Monoclinic ZrTi4Mn from first principles

The starting structure is a calculated one from the Alexandria database (agm005773772).

r2SCAN: meta-GGA DFT (our DFT code), gave the structure
PBEsol: plane-wave DFT (our DFT code), relaxed for itself
SevenNet-l3i5: machine-learned potential, relaxed for itself
HISS: hybrid DFT (our DFT code), relaxed for itself

Computing times, on virtual CPUs of a shared AMD EPYC server
Method | k-points | One run
r2SCAN (our DFT code) | 9×9×8 | 2 min on 1 CPU
r2SCAN (VASP) | 9×9×8 | not given
PBEsol (our DFT code) | 9×9×8 | 82 s on 1 CPU
MVS (VASP) | 9×9×8 | not given
r2SCAN+rVV10 (our DFT code) | 9×9×8 | 86 s on 1 CPU
HISS (our DFT code) | 9×9×8 | 72 s on 8 CPUs
HSE06 (our DFT code) | 9×9×8 | 73 s on 8 CPUs
SevenNet-l3i5 | n/a | under 1 s on 1 CPU
One run is the wall time to compute the 6-atom cell from scratch, at fixed geometry with those k-points, plus any analysis of its bands, orbitals and charges, which differs between methods.

The properties listed below are for a state with no moment on Mn. The formation energy's elemental references include antiferromagnetic fcc Mn. HISS tends to make a metal's bands too wide and its moments too large, so a GGA is often nearer to measurement. HISS is a doubly range-separated hybrid on PBE, with exact exchange only at middle range. The density of states is a broadened average over interpolated bands, and can be 20% or more from the value at the Fermi level itself. The k-mesh alone can make changes of about 3% in the density of states, so its trend here is hardly resolved.

data_ZrTi4Mn
_symmetry_space_group_name_H-M 'C2/m'
_symmetry_Int_Tables_number 12
_cell_length_a 9.632
_cell_length_b 4.482
_cell_length_c 5.538
_cell_angle_alpha 90
_cell_angle_beta 122.41
_cell_angle_gamma 90
loop_
_atom_site_label
_atom_site_fract_x
_atom_site_fract_y
_atom_site_fract_z
Ti1 0.2846 0 0.6399
Ti2 0.3574 0 0.2063
Mn1 0 0 0.5
Zr1 0 0 0

Property | Method and value
Formation energy (eV/atom) | r2SCAN gives −0.009, PBEsol gives −0.076, SevenNet-l3i5 gives −0.078
Bulk modulus (GPa) | PBEsol gives 128, SevenNet-l3i5 gives 119
Density of states within 0.4 eV of E_F (states/eV per atom) | r2SCAN gives 0.88, PBEsol gives 1.03, HISS gives 0.47
Shear modulus (GPa) | PBEsol gives 57, SevenNet-l3i5 gives 26

The hybrid HSE06 in our DFT code disagrees on the formation energy, giving 0.178 eV/atom.

At 0 K, PBEsol finds no imaginary vibration at the zone centre, though SevenNet-l3i5 finds it unstable, with imaginary vibration at the zone centre (down to 119i cm⁻¹).